Hexagonal WTa2S4Se2 from first principles

WTa2S4Se2 was modelled from WMo2S4Se2 (P-6m2) by replacing Mo by Ta.

Method
r2SCAN+D3(BJ): meta-GGA DFT (VASP), gave the structure

Computing times, on virtual CPUs of a shared Intel Xeon server
Method | k-points | One run
r2SCAN+D3(BJ) (VASP) | 11×11×2 | not given
r2SCAN+D3(BJ) (GPAW) | 11×11×2 | 7.6 min on 2 CPUs
HSE06+D3(BJ) (VASP) | 6×6×1 | not given
One run is the wall time to compute the 9-atom cell from scratch, at fixed geometry with those k-points, plus any analysis of its bands, orbitals and charges, which differs between methods.

A machine-learned potential finds that this structure, once disturbed, distorts and gains at least 12 meV per atom. The formation energy's elemental references include the S8 molecule. The density of states is a broadened average over interpolated bands, and can be 20% or more from the value at the Fermi level itself.

Structure
The crystal is hexagonal, P-6m2 (No. 187), with a = 3.314 Å, c = 19.207 Å. Its sites are S 2i (2/3, 1/3, 0.2475), 2i (2/3, 1/3, 0.4092); Se 2g (0, 0, 0.0864); Ta 2g (0, 0, 0.3286); W 1e (2/3, 1/3, 0).

Properties
Property | r2SCAN+D3(BJ)
Formation energy (eV/atom) | −1.038
Volume per atom (Å³) | 20.30
Density of states at E_F (states/eV per atom) | 0.57

It has no band gap in r2SCAN+D3(BJ), and the states at the Fermi level are mainly Ta d.